Computed properties of Ta3Ni5 (Cmmm)

This crystal was modelled from Ta3Co5 (Cmmm) by replacing Co by Ni.

PBEsol: plane-wave DFT (VASP), gave the structure
PET-OMat-S: machine-learned potential, relaxed for itself

Computing times, on virtual CPUs of a shared Intel Xeon server
Method | k-points | One run
PBEsol (VASP) | 8×8×10 | 2.7 min on 2 CPUs
PET-OMat-S | n/a | under 1 s on 1 CPU
One run is the wall time to compute the 8-atom cell from scratch, at fixed geometry with those k-points, plus any analysis of its bands, orbitals and charges, which differs between methods.

The properties listed below are for a state with no moment on Ni. Optical values are for the mean permittivity over polarisations, from direct transitions, broadened by 0.1 eV or more, and lack excitons, local fields and phonons. They have a k-mesh of their own (12×12×14), which can leave them a few per cent off. Free electrons have Gaussian fillings of 0.2 eV here, and an assumed damping of 0.1 eV. In tests on known metals, the reflectance of orange or red light was typically 5 points off, but up to 30 in coloured ones such as copper and gold. In tests on known crystals, the index and extinction at 193 nm were typically 0.1 off, and at times 0.6. The density of states is a broadened average over interpolated bands, and can be 20% or more from the value at the Fermi level itself.

Orthorhombic, Cmmm (No. 65), with a = 7.458 Å, b = 7.706 Å, c = 3.616 Å
Ni 2b (0, 1/2, 0), 4e (1/4, 1/4, 0), 4h (0.254, 0, 1/2)
Ta 2a (0, 0, 0), 4j (0, 0.268, 1/2)

At 0 K, PET-OMat-S finds no imaginary vibration in a supercell of 64 atoms.

Property | Method and value
Formation energy (eV/atom) | PBEsol gives −0.196, PET-OMat-S gives −0.179
Volume per atom (Å³) | PBEsol gives 12.99, PET-OMat-S gives 13.44
Reflectance at 589 nm (%) | PBEsol gives 59.9
Refractive index at 589 nm | PBEsol gives 3.75
Extinction coefficient at 193 nm | PBEsol gives 2.64
Bulk modulus (GPa) | PET-OMat-S gives 204
Density of states at E_F (states/eV per atom) | PBEsol gives 0.61

It has no band gap in PBEsol, and the states at the Fermi level are mainly Ni d and Ta d. The force field EAM has no result, as it relaxes the crystal to another structure.